Nb2PtGa3 (P63/mmc)

The starting structure is a calculated one from the Alexandria database (agm002276310).

How was it computed?
We optimised the atoms and lattice with plane-wave r2SCAN in our DFT code, keeping the symmetry. We then ran the hybrid HSE06 (our DFT code) on the result. For comparison we relaxed it with PBEsol (our DFT code).

Computing times, on virtual CPUs of a shared AMD EPYC server
Method | k-points | One run
r2SCAN (our DFT code) | 7×7×4 | 40 s on 1 CPU
r2SCAN (VASP) | 7×7×4 | not given
PBEsol (our DFT code) | 7×7×4 | 33 s on 1 CPU
r2SCAN+rVV10+SOC (our DFT code) | 7×7×4 | 50 s on 2 CPUs
HSE06 (our DFT code) | 7×7×4 | 53 s on 8 CPUs
One run is the wall time to compute the 12-atom cell from scratch, at fixed geometry with those k-points, plus any analysis of its bands, orbitals and charges, which differs between methods.

HSE06 tends to make a metal's bands too wide and its moments too large, so a GGA is often nearer to measurement. The density of states is a broadened average over interpolated bands, and can be 20% or more from the value at the Fermi level itself.

Where are the atoms?
The crystal is hexagonal (P63/mmc). Its primitive cell in extended XYZ format, in Å:
12
Lattice="5.1721 0 0 -2.5861 4.4792 0 0 0 8.0271" pbc="T T T"
Ga 2.586 2.927 2.007
Ga 0 1.553 6.02
Ga -1.241 3.703 6.02
Ga 3.827 0.776 2.007
Ga 1.345 0.776 2.007
Ga 1.241 3.703 6.02
Nb 0 2.986 0.597
Nb 2.586 1.493 7.43
Nb 2.586 1.493 4.61
Nb 0 2.986 3.417
Pt 0 0 0
Pt 0 0 4.014

What is known of its stability?
At 0 K, PBEsol finds no imaginary vibration at the zone centre.

What does the calculation predict?
Property | Method and value
Formation energy (eV/atom) | r2SCAN gives −0.568, PBEsol gives −0.541
Volume per atom (Å³) | r2SCAN gives 15.50, PBEsol gives 15.26
Bulk modulus (GPa) | PBEsol gives 187
Density of states within 0.4 eV of E_F (states/eV per atom) | r2SCAN gives 0.36, HSE06 gives 0.29, PBEsol gives 0.38
Shear modulus (GPa) | PBEsol gives 89
Debye temperature from elasticity (K) | PBEsol gives 387

It has no band gap in r2SCAN, and the states at the Fermi level are mainly Nb d. It has none in HSE06 either.